Relaxed structures: BaMg2Bi2

In BaMg2Bi2, a fraction x of the Bi atoms was replaced by As. Every composition used one cell of 10 atoms with 4 of these sites, and the atoms and the lattice relaxed.

BaMg2Bi2 (C2/m), relaxed in PBEsol (VASP):
{"group": "C2/m", "cell": {"a": 8.396, "b": 4.859, "c": 8.164, "beta": 90.04}, "sites": [["Ba", "2a", 0, 0, 0], ["Bi", "4i", 0.1668, 0.5, 0.261], ["Mg", "4i", 0.1667, 0.5, 0.6233]]}

BaMg2Bi2 (C2/m), relaxed in LDA (GPAW):
{"group": "C2/m", "cell": {"a": 8.311, "b": 4.81, "c": 8.09, "beta": 90.05}, "sites": [["Ba", "2a", 0, 0, 0], ["Bi", "4i", 0.1667, 0.5, 0.2622], ["Mg", "4i", 0.1668, 0.5, 0.6241]]}

Ba2Mg4Bi3As (Cm), relaxed in LDA (GPAW):
{"group": "Cm", "cell": {"a": 17.897, "b": 4.713, "c": 8.152, "beta": 117.02}, "sites": [["As", "2a", 0.3644, 0.5, 0.1969], ["Ba", "2a", 0.4951, 0, 0.4871], ["Ba", "2a", 0.4964, 0.5, 0.0063], ["Bi", "2a", 0.1301, 0, 0.7998], ["Bi", "2a", 0.1327, 0.5, 0.2969], ["Bi", "2a", 0.3691, 0, 0.703], ["Mg", "2a", 0.1884, 0, 0.5247], ["Mg", "2a", 0.194, 0.5, 0.0237], ["Mg", "2a", 0.3144, 0, 0.9963], ["Mg", "2a", 0.3154, 0.5, 0.4653]]}

BaMg2BiAs (C2/m), relaxed in LDA (GPAW):
{"group": "C2/m", "cell": {"a": 17.543, "b": 4.602, "c": 8.001, "beta": 116.67}, "sites": [["As", "4i", 0.1128, 0.5, 0.9477], ["Ba", "4i", 0.2467, 0, 0.2295], ["Bi", "4i", 0.1208, 0, 0.4556], ["Mg", "4i", 0.0605, 0.5, 0.2154], ["Mg", "4i", 0.0632, 0, 0.744]]}

BaMg2BiAs (C2/m), relaxed in optB88-vdW (CP2K):
{"group": "C2/m", "cell": {"a": 18.083, "b": 4.758, "c": 8.218, "beta": 116.39}, "sites": [["As", "4i", 0.1128, 0.5, 0.9524], ["Ba", "4i", 0.2472, 0, 0.2307], ["Bi", "4i", 0.1199, 0, 0.4583], ["Mg", "4i", 0.0614, 0.5, 0.2203], ["Mg", "4i", 0.0624, 0, 0.7533]]}

Ba2Mg4BiAs3 (Cm), relaxed in LDA (GPAW):
{"group": "Cm", "cell": {"a": 17.31, "b": 4.518, "c": 7.825, "beta": 116.79}, "sites": [["As", "2a", 0.1372, 0, 0.8058], ["As", "2a", 0.3638, 0, 0.6975], ["As", "2a", 0.3658, 0.5, 0.1981], ["Ba", "2a", 0.4931, 0.5, 0.9843], ["Ba", "2a", 0.4979, 0, 0.5064], ["Bi", "2a", 0.1304, 0.5, 0.295], ["Mg", "2a", 0.1911, 0.5, 0.0087], ["Mg", "2a", 0.1912, 0, 0.5409], ["Mg", "2a", 0.314, 0, 0.9849], ["Mg", "2a", 0.3154, 0.5, 0.4784]]}

BaMg2As2 (C2/m), relaxed in PBEsol (VASP):
{"group": "C2/m", "cell": {"a": 7.728, "b": 4.467, "c": 7.654, "beta": 90.02}, "sites": [["As", "4i", 0.1667, 0.5, 0.2699], ["Ba", "2a", 0, 0, 0], ["Mg", "4i", 0.1667, 0.5, 0.6239]]}

BaMg2As2 (C2/m), relaxed in LDA (GPAW):
{"group": "C2/m", "cell": {"a": 7.654, "b": 4.425, "c": 7.591, "beta": 90.02}, "sites": [["As", "4i", 0.1667, 0.5, 0.271], ["Ba", "2a", 0, 0, 0], ["Mg", "4i", 0.1667, 0.5, 0.624]]}

BaMg2As2 (C2/m), relaxed in optB88-vdW (CP2K):
{"group": "C2/m", "cell": {"a": 7.845, "b": 4.538, "c": 7.805, "beta": 90.0}, "sites": [["As", "4i", 0.1666, 0.5, 0.272], ["Ba", "2a", 0, 0, 0], ["Mg", "4i", 0.1671, 0.5, 0.623]]}
